LiAgSe (P63/mmc)

LiAgSe was built from KAgSe (P63/mmc) by replacing K by Li.

Method
Structure relaxed by HSE06 in the program VASP. Relaxed separately: r2SCAN (VASP) and the machine-learned potential PET-MAD-S 1.6.

Computing times, on virtual CPUs of a shared Intel Xeon server
Method | k-points | One run
HSE06 (VASP) | 5×5×3 | not given
r2SCAN (VASP) | 8×8×4 | not given
r2SCAN+D3(BJ) (GPAW) | 8×8×4 | 3.9 min on 2 CPUs
N12-SX (VASP) | 5×5×2 | not given
PET-MAD-S 1.6 | n/a | under 1 s on 1 CPU
One run is the wall time to compute the 6-atom cell from scratch, at fixed geometry with those k-points, plus any analysis of its bands, orbitals and charges, which differs between methods. Semilocal runs correct the energies, forces and stresses of HSE06 (VASP) for a coarse k-mesh, and a single run's time leaves them out.

The cell's proportions changed by 41% as it relaxed. A machine-learned potential finds that this structure, once disturbed, distorts and gains at least 86 meV per atom. The HSE06 k-mesh is coarse, which can put its gap about 0.05 eV off.

Structure
data_LiAgSe
_symmetry_space_group_name_H-M 'P63/mmc'
_symmetry_Int_Tables_number 194
_cell_length_a 4.474
_cell_length_b 4.474
_cell_length_c 6.735
_cell_angle_alpha 90
_cell_angle_beta 90
_cell_angle_gamma 120
loop_
_atom_site_label
_atom_site_fract_x
_atom_site_fract_y
_atom_site_fract_z
Li1 0 0 0
Se1 0.6667 0.3333 0.25
Ag1 0.3333 0.6667 0.25

Properties
Property | Method and value
Band gap (eV) | HSE06 gives 0.73, r2SCAN gives 0.35
Formation energy (eV/atom) | HSE06 gives −0.657, r2SCAN gives −0.643, PET-MAD-S 1.6 gives −0.643
Volume per atom (Å³) | HSE06 gives 19.46, r2SCAN gives 19.34, PET-MAD-S 1.6 gives 19.27
Harmonic-mean electron mass (m_e) | r2SCAN gives 0.059
Harmonic-mean hole mass (m_e) | r2SCAN gives 0.12
Highest TO phonon at Γ (cm⁻¹) | PET-MAD-S 1.6 gives 292

In HSE06 the valence edge is mainly Se p and Ag d; the conduction edge is mainly Ag s and Se s. All-electron PBEsol in the program Elk disagrees on the band gap, giving 0.00 eV. Local-orbital LDA in the program SIESTA disagrees on the band gap, giving 0.00 eV.

Stability
At 0 K, PBEsol in the program Quantum ESPRESSO finds it unstable against strain.